Relaxed structures: HfNbCN

Films of HfNbCN with (11-20) faces were cut to different thicknesses. Each has the bulk's composition, and bare surfaces. The in-plane lattice was held at the bulk's, and all atoms relaxed.

The (11-20) surface of HfNbCN (R3m), 4.8 Å film, relaxed in PBEsol:
12
Lattice="5.511 0.0001 0 -1.8196 5.1741 0 0 0 16.1667" pbc="T T F"
C 0.814 1.327 6.468
N 2.793 3.876 6.592
Hf 1.033 5.137 6.579
Nb 4.564 2.579 6.715
Nb 0.056 0.055 8.083
N 3.673 1.252 8.083
Hf 1.841 2.571 8.083
C 0.018 3.915 8.083
Nb 4.564 2.579 9.452
N 2.793 3.876 9.574
Hf 1.033 5.137 9.588
C 0.814 1.327 9.699

The (11-20) surface of HfNbCN (R3m), 6.3 Å film, relaxed in PBEsol:
16
Lattice="5.511 0.0001 0 -1.8196 5.1741 0 0 0 17.7501" pbc="T T F"
C 0.811 1.319 6.494
N 2.81 3.873 6.598
Hf 1.008 5.159 6.597
Nb 4.577 2.579 6.746
Nb 0.051 0.02 8.018
N 3.669 1.247 8.033
Hf 1.824 2.585 8.026
C 0.016 3.913 8.026
C 0.926 1.326 9.724
Nb -0.859 2.607 9.733
N 2.759 3.834 9.717
Hf 0.914 5.172 9.724
Nb 3.667 5.166 11.004
N 3.719 1.286 11.152
Hf 1.918 2.572 11.153
C -0.099 3.906 11.256

The (11-20) surface of HfNbCN (R3m), 7.9 Å film, relaxed in PBEsol:
20
Lattice="5.511 0.0001 0 -1.8196 5.1741 0 0 0 19.3335" pbc="T T F"
C 0.866 1.304 6.498
N 2.801 3.861 6.579
Hf 1.009 5.161 6.595
Nb 4.545 2.62 6.753
Nb 0.047 0.059 7.93
Hf 1.84 2.591 8.03
C 0.004 3.897 8.046
N 3.677 1.266 8.059
C 0.879 1.276 9.667
Nb -0.876 2.532 9.667
N 2.76 3.847 9.667
Hf 0.908 5.157 9.667
N 3.677 1.266 11.274
Hf 1.84 2.591 11.304
C 0.004 3.897 11.287
Nb 0.047 0.059 11.403
Nb 4.545 2.62 12.58
Hf 1.009 5.161 12.739
C 0.866 1.304 12.836
N 2.801 3.861 12.754

The (11-20) surface of HfNbCN (R3m), 9.5 Å film, relaxed in PBEsol:
24
Lattice="5.511 0.0001 0 -1.8196 5.1741 0 0 0 20.9168" pbc="T T F"
C 0.861 1.311 6.488
N 2.813 3.864 6.586
Hf 1.003 5.16 6.602
Nb 4.555 2.61 6.738
Nb 0.048 0.064 7.953
Hf 1.841 2.59 8.022
C 0.014 3.91 8.048
N 3.665 1.251 8.054
Nb -0.88 2.566 9.591
C 0.881 1.275 9.669
N 2.776 3.87 9.692
Hf 0.906 5.161 9.677
N 3.686 1.283 11.225
Hf 1.815 2.574 11.24
C -0.029 3.862 11.248
Nb -1.789 5.153 11.325
Hf 2.751 0.003 12.895
C 0.924 1.323 12.868
N 2.756 3.838 12.863
Nb -0.861 2.651 12.964
Nb 5.464 0.023 14.179
N 3.723 1.277 14.331
Hf 1.913 2.573 14.315
C -0.049 3.898 14.429
